Relaxed structures: CaMg4Ag2

Films of CaMg4Ag2 with (001) faces were cut to different thicknesses. Each has the bulk's composition, and bare surfaces. Indices refer to the conventional cell of the ordered crystal (P42/mnm). The in-plane lattice was held at the bulk's, and all atoms relaxed.

CaMg4Ag2 (P42/mnm), relaxed in PBEsol (VASP):
{"group": "P4_2/mnm", "cell": {"a": 8.315, "c": 4.53}, "sites": [["Ag", "4f", 0.2221, 0.7779, 0.5], ["Ca", "2a", 0, 0, 0], ["Mg", "8i", 0.0912, 0.3418, 0.5]]}

The (001) surface of CaMg4Ag2 (P42/mnm), 4.5 Å film, relaxed in r2SCAN (VASP):
14
Lattice="8.3428 0 0 0 8.3428 0 0 0 15.2648" pbc="T T F"
Mg 2.863 0.743 6.443
Mg 0.743 2.863 6.443
Mg 7.6 5.479 6.443
Mg 5.479 7.6 6.443
Ag 6.402 1.941 6.593
Ag 1.941 6.402 6.593
Ca 4.171 4.171 6.951
Ca 0 0 8.314
Ag 2.23 2.23 8.672
Ag 6.113 6.113 8.672
Mg 4.914 1.308 8.822
Mg 7.035 3.429 8.822
Mg 1.308 4.914 8.822
Mg 3.429 7.035 8.822

The (001) surface of CaMg4Ag2 (P42/mnm), 4.5 Å film, relaxed in PBEsol (VASP):
14
Lattice="8.315 0 0 0 8.315 0 0 0 15.2648" pbc="T T F"
Mg 2.842 0.722 6.429
Mg 0.722 2.842 6.429
Mg 7.593 5.473 6.429
Mg 5.473 7.593 6.429
Ag 6.374 1.941 6.623
Ag 1.941 6.374 6.623
Ca 4.157 4.157 6.967
Ca 0 0 8.298
Ag 2.216 2.216 8.642
Ag 6.099 6.099 8.642
Mg 4.879 1.316 8.836
Mg 6.999 3.435 8.836
Mg 1.316 4.879 8.836
Mg 3.435 6.999 8.836

The (001) surface of CaMg4Ag2 (P42/mnm), 6.8 Å film, relaxed in r2SCAN (VASP):
21
Lattice="8.3428 0 0 0 8.3428 0 0 0 17.5297" pbc="T T F"
Mg 2.858 0.739 6.527
Mg 0.739 2.858 6.527
Mg 7.604 5.484 6.527
Mg 5.484 7.604 6.527
Ag 6.467 1.876 6.577
Ag 1.876 6.467 6.577
Ca 4.171 4.171 6.805
Ca 0 0 8.765
Mg 4.916 1.305 8.765
Ag 2.339 2.339 8.765
Mg 7.037 3.427 8.765
Mg 1.305 4.916 8.765
Ag 6.004 6.004 8.765
Mg 3.427 7.037 8.765
Ca 4.171 4.171 10.724
Mg 2.858 0.739 11.002
Ag 6.467 1.876 10.953
Mg 0.739 2.858 11.002
Mg 7.604 5.484 11.002
Ag 1.876 6.467 10.953
Mg 5.484 7.604 11.002

The (001) surface of CaMg4Ag2 (P42/mnm), 6.8 Å film, relaxed in PBEsol (VASP):
21
Lattice="8.315 0 0 0 8.315 0 0 0 17.5297" pbc="T T F"
Mg 2.84 0.729 6.524
Mg 0.729 2.84 6.524
Mg 7.586 5.475 6.524
Mg 5.475 7.586 6.524
Ag 6.435 1.88 6.583
Ag 1.88 6.435 6.583
Ca 4.157 4.157 6.832
Ca 0 0 8.765
Mg 4.896 1.308 8.765
Ag 2.329 2.329 8.765
Mg 7.007 3.419 8.765
Mg 1.308 4.896 8.765
Ag 5.986 5.986 8.765
Mg 3.419 7.007 8.765
Ca 4.157 4.157 10.697
Ag 6.435 1.88 10.946
Ag 1.88 6.435 10.946
Mg 2.84 0.729 11.006
Mg 0.729 2.84 11.006
Mg 7.586 5.475 11.006
Mg 5.475 7.586 11.006

The (001) surface of CaMg4Ag2 (P42/mnm), 9.1 Å film, relaxed in r2SCAN (VASP):
28
Lattice="8.3428 0 0 0 8.3428 0 0 0 19.7945" pbc="T T F"
Mg 2.882 0.731 6.513
Mg 0.731 2.882 6.513
Mg 7.612 5.461 6.513
Mg 5.461 7.612 6.513
Ag 6.423 1.92 6.585
Ag 1.92 6.423 6.585
Ca 4.171 4.171 6.84
Ag 2.31 2.31 8.72
Ag 6.033 6.033 8.72
Ca 0 0 8.769
Mg 4.927 1.316 8.81
Mg 7.027 3.416 8.81
Mg 1.316 4.927 8.81
Mg 3.416 7.027 8.81
Mg 2.855 0.756 10.984
Mg 0.756 2.855 10.984
Ca 4.171 4.171 11.025
Mg 7.587 5.488 10.984
Mg 5.488 7.587 10.984
Ag 6.482 1.861 11.075
Ag 1.861 6.482 11.075
Ca 0 0 12.954
Ag 2.251 2.251 13.209
Ag 6.091 6.091 13.209
Mg 4.903 1.289 13.281
Mg 7.054 3.44 13.281
Mg 1.289 4.903 13.281
Mg 3.44 7.054 13.281

The (001) surface of CaMg4Ag2 (P42/mnm), 9.1 Å film, relaxed in PBEsol (VASP):
28
Lattice="8.315 0 0 0 8.315 0 0 0 19.7945" pbc="T T F"
Mg 2.861 0.72 6.521
Mg 0.72 2.861 6.521
Mg 7.595 5.454 6.521
Mg 5.454 7.595 6.521
Ag 6.397 1.918 6.604
Ag 1.918 6.397 6.604
Ca 4.157 4.157 6.874
Ag 2.302 2.302 8.722
Ag 6.013 6.013 8.722
Ca 0 0 8.772
Mg 4.904 1.323 8.818
Mg 6.992 3.411 8.818
Mg 1.323 4.904 8.818
Mg 3.411 6.992 8.818
Mg 2.835 0.747 10.976
Mg 0.747 2.835 10.976
Ca 4.157 4.157 11.023
Mg 7.568 5.48 10.976
Mg 5.48 7.568 10.976
Ag 6.46 1.855 11.072
Ag 1.855 6.46 11.072
Ca 0 0 12.92
Ag 2.239 2.239 13.19
Ag 6.076 6.076 13.19
Mg 4.877 1.297 13.273
Mg 7.018 3.438 13.273
Mg 1.297 4.877 13.273
Mg 3.438 7.018 13.273

The (001) surface of CaMg4Ag2 (P42/mnm), 11.3 Å film, relaxed in r2SCAN (VASP):
35
Lattice="8.3428 0 0 0 8.3428 0 0 0 22.0593" pbc="T T F"
Mg 2.88 0.742 6.473
Mg 0.742 2.88 6.473
Mg 7.6 5.462 6.473
Mg 5.462 7.6 6.473
Ag 6.423 1.92 6.556
Ag 1.92 6.423 6.556
Ca 4.171 4.171 6.821
Ca 0 0 8.734
Ag 2.303 2.303 8.724
Ag 6.04 6.04 8.724
Mg 4.931 1.307 8.793
Mg 7.035 3.412 8.793
Mg 1.307 4.931 8.793
Mg 3.412 7.035 8.793
Mg 2.837 0.762 11.03
Ag 6.505 1.838 11.03
Mg 0.762 2.837 11.03
Ca 4.171 4.171 11.03
Mg 7.581 5.506 11.03
Ag 1.838 6.505 11.03
Mg 5.506 7.581 11.03
Ca 0 0 13.325
Mg 4.931 1.307 13.266
Ag 2.303 2.303 13.335
Mg 7.035 3.412 13.266
Mg 1.307 4.931 13.266
Ag 6.04 6.04 13.335
Mg 3.412 7.035 13.266
Ca 4.171 4.171 15.239
Ag 6.423 1.92 15.504
Ag 1.92 6.423 15.504
Mg 2.88 0.742 15.586
Mg 0.742 2.88 15.586
Mg 7.6 5.462 15.586
Mg 5.462 7.6 15.586

The (001) surface of CaMg4Ag2 (P42/mnm), 11.3 Å film, relaxed in PBEsol (VASP):
35
Lattice="8.315 0 0 0 8.315 0 0 0 22.0593" pbc="T T F"
Mg 2.86 0.732 6.483
Mg 0.732 2.86 6.483
Mg 7.583 5.455 6.483
Mg 5.455 7.583 6.483
Ag 6.397 1.918 6.578
Ag 1.918 6.397 6.578
Ca 4.157 4.157 6.856
Ca 0 0 8.744
Ag 2.295 2.295 8.731
Ag 6.02 6.02 8.731
Mg 4.908 1.313 8.807
Mg 7.002 3.407 8.807
Mg 1.313 4.908 8.807
Mg 3.407 7.002 8.807
Mg 2.817 0.758 11.03
Ag 6.489 1.826 11.03
Mg 0.758 2.817 11.03
Ca 4.157 4.157 11.03
Mg 7.557 5.498 11.03
Ag 1.826 6.489 11.03
Mg 5.498 7.557 11.03
Ca 0 0 13.315
Mg 4.908 1.313 13.253
Ag 2.295 2.295 13.329
Mg 7.002 3.407 13.253
Mg 1.313 4.908 13.253
Ag 6.02 6.02 13.329
Mg 3.407 7.002 13.253
Ca 4.157 4.157 15.203
Ag 6.397 1.918 15.481
Ag 1.918 6.397 15.481
Mg 2.86 0.732 15.576
Mg 0.732 2.86 15.576
Mg 7.583 5.455 15.576
Mg 5.455 7.583 15.576
